Relaxed structures: CsYbI3

Films of CsYbI3 with (001) faces were cut to different thicknesses. Each has the bulk's composition, and bare surfaces. The in-plane lattice was held at the bulk's, and all atoms relaxed.

CsYbI3 (Pnma), relaxed in PBEsol:
{"group": "Pnma", "cell": {"a": 8.623, "b": 12.089, "c": 8.32}, "sites": [["Cs", "4c", 0.0632, 0.25, 0.4796], ["I", "4c", 0.0012, 0.75, 0.0619], ["I", "8d", 0.2031, 0.531, 0.7002], ["Yb", "4a", 0, 0, 0]]}

The (001) surface of CsYbI3 (Pnma), 4.2 Å film, relaxed in PBEsol:
10
Lattice="8.6236 0 0 0 12.0889 0 0 0 16.3342" pbc="T T F"
I 2.603 0.073 6.759
I 2.603 5.971 6.759
I 8.443 9.067 7.616
Cs 4.482 9.067 7.815
Yb 0 0 8.167
Yb 0 6.044 8.167
Cs 4.141 3.022 8.519
I 0.181 3.022 8.718
I 6.021 6.118 9.575
I 6.021 12.015 9.575

The (001) surface of CsYbI3 (Pnma), 4.2 Å film, relaxed in r2SCAN:
10
Lattice="8.7344 0 0 0 12.3057 0 0 0 16.3342" pbc="T T F"
I 2.614 0.118 6.713
I 2.614 6.034 6.713
I 8.631 9.229 7.676
Cs 4.465 9.229 7.809
Yb 0 0 8.167
Yb 0 6.153 8.167
Cs 4.27 3.076 8.526
I 0.104 3.076 8.658
I 6.121 6.271 9.621
I 6.121 12.187 9.621

The (001) surface of CsYbI3 (Pnma), 8.3 Å film, relaxed in PBEsol:
20
Lattice="8.6236 0 0 0 12.0889 0 0 0 20.4949" pbc="T T F"
I 2.522 6.049 6.464
I 2.522 12.085 6.464
Cs 3.96 3.022 8.138
Cs 3.969 9.067 8.137
I 0.023 3.022 8.411
I 0.024 9.067 8.42
Yb 0.39 0 8.484
Yb 0.39 6.044 8.484
I 6.036 0.005 9.335
I 6.036 6.039 9.335
I 1.724 0.005 11.16
I 1.724 6.039 11.16
Yb 4.702 0 12.011
Yb 4.702 6.044 12.011
I 4.335 3.022 12.084
I 4.335 9.067 12.075
Cs 8.272 3.022 12.357
Cs 8.281 9.067 12.358
I 6.833 6.049 14.031
I 6.833 12.085 14.031

The (001) surface of CsYbI3 (Pnma), 12.5 Å film, relaxed in PBEsol:
30
Lattice="8.6236 0 0 0 12.0889 0 0 0 24.6557" pbc="T T F"
I 2.28 0.172 6.474
I 2.28 5.873 6.474
I 8.362 9.067 7.958
Cs 3.578 9.067 8.125
Cs 4.026 3.022 8.204
Yb 0.024 0.019 8.358
Yb 0.024 6.026 8.358
I 8.122 3.022 8.61
I 5.823 6.333 9.655
I 5.823 11.8 9.655
I 1.637 6.237 10.86
I 1.637 11.896 10.86
I 4.385 3.022 12.011
Cs 7.999 9.067 11.955
Yb 4.312 0 12.328
Yb 4.312 6.044 12.328
I 4.239 9.067 12.645
Cs 0.625 3.022 12.701
I 6.987 0.193 13.795
I 6.987 5.851 13.795
I 2.801 0.289 15.001
I 2.801 5.756 15.001
I 0.502 9.067 16.046
Yb 8.6 6.063 16.298
Yb 8.6 12.07 16.298
Cs 5.046 3.022 16.53
Cs 4.598 9.067 16.452
I 0.261 3.022 16.698
I 6.344 6.216 18.181
I 6.344 11.917 18.181

The (001) surface of CsYbI3 (Pnma), 12.5 Å film, relaxed in r2SCAN:
30
Lattice="8.7344 0 0 0 12.3057 0 0 0 24.6557" pbc="T T F"
I 2.287 0.166 6.329
I 2.287 5.987 6.329
I 8.466 9.229 7.861
Cs 3.682 9.229 7.998
Cs 4.052 3.076 8.115
Yb 0.029 0.01 8.264
Yb 0.029 6.143 8.264
I 8.285 3.076 8.486
I 5.922 6.421 9.621
I 5.922 12.037 9.621
I 1.681 6.34 10.79
I 1.681 12.119 10.79
I 4.423 3.076 12.023
Cs 8.173 9.229 12.006
Yb 4.367 0 12.328
Yb 4.367 6.153 12.328
Cs 0.561 3.076 12.649
I 4.311 9.229 12.633
I 7.053 0.187 13.866
I 7.053 5.966 13.866
I 2.812 0.269 15.034
I 2.812 5.884 15.034
I 0.449 9.229 16.17
Yb 8.705 6.163 16.392
Yb 8.705 12.296 16.392
Cs 4.683 9.229 16.541
Cs 5.053 3.076 16.658
I 0.268 3.076 16.795
I 6.447 6.319 18.327
I 6.447 12.14 18.327

The (001) surface of CsYbI3 (Pnma), 16.6 Å film, relaxed in PBEsol:
40
Lattice="8.6236 0 0 0 12.0889 0 0 0 28.8164" pbc="T T F"
I 2.428 0.178 6.469
I 2.428 5.867 6.469
I 8.481 9.067 7.917
Cs 3.712 9.067 8.122
Cs 4.164 3.022 8.216
Yb 0.183 0.003 8.365
Yb 0.183 6.042 8.365
I 8.293 3.022 8.628
I 5.988 6.348 9.688
I 5.988 11.786 9.688
I 1.814 6.317 10.845
I 1.814 11.816 10.845
I 4.439 3.022 12.026
Cs 8.112 9.067 12.052
Yb 4.487 6.064 12.348
Yb 4.487 12.069 12.348
Cs 0.656 3.022 12.564
I 4.412 9.067 12.865
I 7.084 0.295 13.922
I 7.084 5.75 13.922
I 2.772 0.295 14.895
I 2.772 5.75 14.895
I 0.1 9.067 15.951
Cs 4.968 3.022 16.253
Yb 0.175 6.064 16.469
Yb 0.175 12.069 16.469
I 0.127 3.022 16.791
Cs 3.801 9.067 16.765
I 6.126 6.317 17.972
I 6.126 11.816 17.972
I 1.676 6.348 19.128
I 1.676 11.786 19.128
I 3.981 3.022 20.188
Yb 4.495 0.003 20.452
Yb 4.495 6.042 20.452
Cs 8.476 3.022 20.601
Cs 8.024 9.067 20.694
I 4.169 9.067 20.899
I 6.74 0.178 22.347
I 6.74 5.867 22.347

The (001) surface of CsYbI3 (Pnma), 16.6 Å film, relaxed in r2SCAN:
40
Lattice="8.7344 0 0 0 12.3057 0 0 0 28.8164" pbc="T T F"
I 2.446 0.168 6.27
I 2.446 5.985 6.27
I 8.585 9.229 7.756
Cs 3.829 9.229 7.942
Cs 4.178 3.076 8.08
Yb 0.187 6.158 8.203
Yb 0.187 12.301 8.203
I 8.445 3.076 8.418
I 6.095 6.432 9.61
I 6.095 12.026 9.61
I 1.85 6.4 10.714
I 1.85 12.058 10.714
I 4.481 3.076 11.988
Cs 8.294 9.229 12.054
Yb 4.533 6.168 12.292
Yb 4.533 12.29 12.292
Cs 0.572 3.076 12.475
I 4.468 9.229 12.757
I 7.135 0.274 13.947
I 7.135 5.879 13.947
I 2.768 0.274 14.869
I 2.768 5.879 14.869
I 0.101 9.229 16.059
Cs 4.94 3.076 16.342
Yb 0.166 6.168 16.524
Yb 0.166 12.29 16.524
I 0.114 3.076 16.828
Cs 3.926 9.229 16.763
I 6.217 6.4 18.103
I 6.217 12.058 18.103
I 1.728 6.432 19.206
I 1.728 12.026 19.206
I 4.078 3.076 20.399
Yb 4.554 6.158 20.613
Yb 4.554 12.301 20.613
Cs 8.545 3.076 20.736
Cs 8.196 9.229 20.875
I 4.218 9.229 21.06
I 6.813 0.168 22.546
I 6.813 5.985 22.546
